Relaxed structures: ZnMn2SnO6

In ZnMn2SnO6, every Zn atom was replaced by Cu or Cd. Each began in the structure of ZnMn2SnO6, and the atoms and the lattice relaxed within its symmetry.

ZnMn2SnO6 (R3), spin-polarized, relaxed in B1WC (VASP):
{"group": "R3", "cell": {"a": 5.136, "c": 13.974}, "sites": [["Mn", "3a", 0, 0, 0.2738], ["Mn", "3a", 0, 0, 0.7883], ["O", "9b", 0.0016, 0.6328, 0.0514], ["O", "9b", 0.0442, 0.3761, 0.5422], ["Sn", "3a", 0, 0, 0.4811], ["Zn", "3a", 0, 0, 0.9994]]}

ZnMn2SnO6 (R3), spin-polarized, relaxed in HSE06 (our DFT code):
{"group": "R3", "cell": {"a": 5.158, "c": 14.126}, "sites": [["Mn", "3a", 0, 0, 0.2107], ["Mn", "3a", 0, 0, 0.7281], ["O", "9b", 0.0066, 0.2925, 0.1252], ["O", "9b", 0.0338, 0.7002, 0.2806], ["Sn", "3a", 0, 0, 0.5207], ["Zn", "3a", 0, 0, 0]]}

CuMn2SnO6 (R3), spin-polarized, unstable to distortion according to a learned potential, relaxed in PBEsol (our DFT code):
{"group": "R3", "cell": {"a": 5.107, "c": 13.691}, "sites": [["Cu", "3a", 0, 0, 0.0152], ["Mn", "3a", 0, 0, 0.2817], ["Mn", "3a", 0, 0, 0.7831], ["O", "9b", 0.0119, 0.3778, 0.5405], ["O", "9b", 0.0149, 0.6283, 0.0443], ["Sn", "3a", 0, 0, 0.489]]}

CdMn2SnO6 (R3), spin-polarized, relaxed in r2SCAN (our DFT code):
{"group": "R3", "cell": {"a": 5.248, "c": 14.334}, "sites": [["Cd", "3a", 0, 0, 0.9962], ["Mn", "3a", 0, 0, 0.2114], ["Mn", "3a", 0, 0, 0.7236], ["O", "9b", 0.0375, 0.361, 0.794], ["O", "9b", 0.0698, 0.7314, 0.2821], ["Sn", "3a", 0, 0, 0.5172]]}

CdMn2SnO6 (R3), spin-polarized, relaxed in PBEsol (our DFT code):
{"group": "R3", "cell": {"a": 5.243, "c": 14.115}, "sites": [["Cd", "3a", 0, 0, 0.0057], ["Mn", "3a", 0, 0, 0.2788], ["Mn", "3a", 0, 0, 0.7875], ["O", "9b", 0.0086, 0.601, 0.0486], ["O", "9b", 0.0196, 0.3725, 0.5399], ["Sn", "3a", 0, 0, 0.4855]]}

CdMn2SnO6 (R3), spin-polarized, relaxed in B1WC (VASP):
{"group": "R3", "cell": {"a": 5.218, "c": 14.35}, "sites": [["Cd", "3a", 0, 0, 0.9967], ["Mn", "3a", 0, 0, 0.2107], ["Mn", "3a", 0, 0, 0.7259], ["O", "9b", 0.0394, 0.3671, 0.7944], ["O", "9b", 0.0661, 0.732, 0.2806], ["Sn", "3a", 0, 0, 0.5183]]}

CdMn2SnO6 (R3), held on the lattice of ZnMn2SnO6, spin-polarized, relaxed in r2SCAN (our DFT code):
{"group": "R3", "cell": {"a": 5.157, "c": 14.02}, "sites": [["Cd", "3a", 0, 0, 0.9944], ["Mn", "3a", 0, 0, 0.212], ["Mn", "3a", 0, 0, 0.7216], ["O", "9b", 0.0386, 0.3563, 0.7934], ["O", "9b", 0.0738, 0.7338, 0.2845], ["Sn", "3a", 0, 0, 0.5151]]}

CdMn2SnO6 (R3), held on the lattice of ZnMn2SnO6, spin-polarized, relaxed in PBEsol (our DFT code):
{"group": "R3", "cell": {"a": 5.147, "c": 13.878}, "sites": [["Cd", "3a", 0, 0, 0.0073], ["Mn", "3a", 0, 0, 0.2801], ["Mn", "3a", 0, 0, 0.7871], ["O", "9b", 0.0095, 0.5987, 0.0467], ["O", "9b", 0.0159, 0.374, 0.5404], ["Sn", "3a", 0, 0, 0.4873]]}

CdMn2SnO6 (R3), held on the lattice of ZnMn2SnO6, spin-polarized, relaxed in HSE06 (our DFT code):
{"group": "R3", "cell": {"a": 5.159, "c": 14.126}, "sites": [["Cd", "3a", 0, 0, 0.0045], ["Mn", "3a", 0, 0, 0.2744], ["Mn", "3a", 0, 0, 0.7892], ["O", "9b", 0.0003, 0.6007, 0.0519], ["O", "9b", 0.005, 0.2987, 0.8724], ["Sn", "3a", 0, 0, 0.4822]]}
